Relaxed structures: HfO2

Films of HfO2 with (001) faces were cut to different thicknesses. Each has the bulk's composition, and bare surfaces. The in-plane lattice was held at the bulk's, and all atoms relaxed.

The (001) surface of HfO2 (P42/mnm), 4.9 Å film, relaxed in PBE (VASP):
9
Lattice="4.8595 0 0 0 4.8595 0 0 0 16.2398" pbc="T T F"
O 3.835 1.025 6.576
Hf 2.43 2.43 6.642
O 1.025 3.835 6.576
Hf 0 0 8.12
O 1.499 1.499 8.12
O 3.361 3.361 8.12
Hf 2.43 2.43 9.598
O 3.835 1.025 9.664
O 1.025 3.835 9.664

The (001) surface of HfO2 (P42/mnm), 11.3 Å film, relaxed in PBE (VASP):
21
Lattice="4.8595 0 0 0 4.8595 0 0 0 22.7195" pbc="T T F"
O 3.835 1.025 6.522
O 1.025 3.835 6.522
Hf 2.43 2.43 6.755
Hf 0 0 7.933
O 1.48 1.48 8.156
O 3.38 3.38 8.156
O 3.91 0.949 9.728
O 0.949 3.91 9.728
Hf 2.43 2.43 9.814
Hf 0 0 11.36
O 1.483 1.483 11.36
O 3.377 3.377 11.36
Hf 2.43 2.43 12.906
O 3.91 0.949 12.991
O 0.949 3.91 12.991
O 1.48 1.48 14.564
O 3.38 3.38 14.564
Hf 0 0 14.787
Hf 2.43 2.43 15.965
O 3.835 1.025 16.197
O 1.025 3.835 16.197

The (001) surface of HfO2 (P42/mnm), 14.6 Å film, relaxed in PBE (VASP):
27
Lattice="4.8595 0 0 0 4.8595 0 0 0 25.9594" pbc="T T F"
O 3.833 1.027 6.518
O 1.027 3.833 6.518
Hf 2.43 2.43 6.777
Hf 0 0 7.916
O 1.477 1.477 8.171
O 3.382 3.382 8.171
O 3.909 0.951 9.723
O 0.951 3.909 9.723
Hf 2.43 2.43 9.852
Hf 0 0 11.313
O 1.482 1.482 11.38
O 3.378 3.378 11.38
O 3.913 0.946 12.98
Hf 2.43 2.43 12.98
O 0.946 3.913 12.98
Hf 0 0 14.647
O 1.482 1.482 14.58
O 3.378 3.378 14.58
Hf 2.43 2.43 16.108
O 3.909 0.951 16.236
O 0.951 3.909 16.236
O 1.477 1.477 17.788
O 3.382 3.382 17.788
Hf 0 0 18.044
Hf 2.43 2.43 19.182
O 3.833 1.027 19.441
O 1.027 3.833 19.441
